Relaxed structures: ZnS

The amount of As in ZnS was varied, by putting it in place of one S atom (site 3 of 6) in cells of 36 and 12 atoms. In each cell the atoms and the lattice relaxed.

As substituting for S (site 3 of 6) in ZnS (R3m), 5.56% As, relaxed in PBEsol (VASP):
36
Lattice="0.0009 0 6.5616 -0.0005 5.6825 -3.2808 -18.7187 0 -2.1899" pbc="T T T"
Zn -18.691 3.778 -2.182
S -8.619 3.772 -2.199
Zn -6.301 3.763 -2.203
S -14.813 1.891 -1.095
Zn -12.489 1.893 -1.095
S -5.459 1.894 -1.095
Zn -3.106 1.894 -1.092
S -17.927 0 -0.002
Zn -15.607 0 -0.005
S -11.711 0 0.002
Zn -9.395 0 0.011
S -2.294 0 -0.018
S -17.901 3.788 -0.001
Zn -15.586 3.787 -0.003
S -11.714 3.792 -0.004
Zn -9.397 3.801 -0.01
S -2.293 3.77 0.013
Zn -18.69 1.904 1.098
S -8.619 1.91 1.082
Zn -6.301 1.919 1.078
S -14.82 0 2.18
Zn -12.501 0 2.184
As -5.411 0 2.185
Zn -3.047 0 2.19
S -14.812 3.791 2.185
Zn -12.489 3.79 2.186
S -5.459 3.788 2.186
Zn -3.106 3.788 2.189
S -17.901 1.894 3.28
Zn -15.585 1.896 3.278
S -11.713 1.891 3.277
Zn -9.397 1.882 3.271
S -2.293 1.912 3.293
Zn -18.69 0 4.362
S -8.618 0 4.389
Zn -6.299 0 4.402

As substituting for S (site 3 of 6) in ZnS (R3m), 16.7% As, relaxed in PBEsol (VASP):
12
Lattice="0 1.8845 -3.264 0 1.8845 3.264 19.1302 -1.8845 -1.088" pbc="T T T"
As 13.655 0 -2.176
Zn 16.09 0 -2.176
S 0.892 1.884 -1.088
Zn 3.202 1.884 -1.088
S 7.111 1.884 -1.088
Zn 9.423 1.884 -1.088
S 16.91 1.884 -1.088
Zn 0.094 0 0
S 10.222 0 0
Zn 12.52 0 0
S 3.997 1.884 1.088
Zn 6.313 1.884 1.088
